VIrMn (P63/mmc)

VIrMn was modelled from VIrCo (P63/mmc) by replacing Co by Mn.

Method
r2SCAN: meta-GGA DFT (our DFT code), gave the structure
HSE06: hybrid DFT (our DFT code), relaxed for itself
PBEsol: plane-wave DFT (our DFT code), relaxed for itself

Computing times, on virtual CPUs of a shared AMD EPYC server
Method | k-points | One run
r2SCAN (our DFT code) | 10×10×7 | 30 s on 1 CPU
PBEsol (our DFT code) | 10×10×7 | 23 s on 1 CPU
mBEEF (VASP) | 10×10×7 | not given
r2SCAN (our DFT code, second run) | 10×10×7 | 29 s on 1 CPU
HSE06 (our DFT code) | 8×8×6 | 59 s on 4 CPUs
RPA@r2SCAN (VASP) | n/a | not given
PBEsol+DMFT (w2dynamics) | 16×16×12 | not given
One run is the wall time to compute the 6-atom cell from scratch, at fixed geometry with those k-points, plus any analysis of its bands, orbitals and charges, which differs between methods. The RPA's time for a cell covers about twenty starts of its program, on the primitive cell and several k-meshes, which count as one run. DMFT's k-points and times are for primitive cells, which can have fewer atoms, and one run covers its bands and all the iterations of its loop.

r2SCAN: This metal's phonons change too much with the k-mesh or smearing to give. The properties listed below are for a state with no moment on Mn. The formation energy's elemental references include antiferromagnetic fcc Mn. HSE06 tends to make a metal's bands too wide and its moments too large, so a GGA is often nearer to measurement. The density of states is a broadened average over interpolated bands, and can be 20% or more from the value at the Fermi level itself.

Structure
The crystal is hexagonal (P63/mmc). Its primitive cell in JSON:
{"lattice_angstrom": [[2.0376, -3.5292, 0.0], [2.0376, 3.5292, 0.0], [0.0, 0.0, 5.2195]], "species": ["V", "V", "Mn", "Mn", "Ir", "Ir"], "fractional": [[0.3333, 0.6667, 0.25], [0.6667, 0.3333, 0.75], [0.3333, 0.6667, 0.75], [0.6667, 0.3333, 0.25], [0.0, 0.0, 0.0], [0.0, 0.0, 0.5]]}

Stability
At 0 K, r2SCAN finds it unstable, with imaginary vibration at the zone centre (down to 180i cm⁻¹), though PBEsol finds no imaginary vibration at the zone centre. The RPA's numerical error is about 5 meV per atom in a crystal with a clear gap and 15 in one without, or at times three times that, so it doesn't resolve smaller differences. Its formation energies count from magnetic elements whose own energies can be 0.1 to 0.2 eV per atom off. In RPA@r2SCAN (VASP), at the r2SCAN geometry, this crystal's formation energy from the elements is −0.269 eV/atom.

Properties
Formation energy (eV/atom): r2SCAN gives −0.143, HSE06 gives 0.311, PBEsol gives −0.277
Volume per atom (Å³): r2SCAN gives 12.51, HSE06 gives 12.36, PBEsol gives 12.35
Bulk modulus (GPa): PBEsol gives 300
Density of states at E_F (states/eV per atom): r2SCAN gives 1.06, HSE06 gives 0.72, PBEsol gives 1.04

It has no band gap in r2SCAN, and the states at the Fermi level are mainly Mn d and V d. It has none in HSE06 either. The machine-learned potential SevenNet-0 disagrees on the bulk modulus, giving 203 GPa. Dynamical mean-field theory (PBEsol+DMFT in w2dynamics; U = 6 eV and J = 0.76 eV on Mn d; U = 4.9 eV and J = 0.64 eV on V d) describes the paramagnet at 600 K. Such results depend on U and J. The paramagnet is a Fermi liquid. It has a mass enhancement of 1.4 and no large unscreened d moment.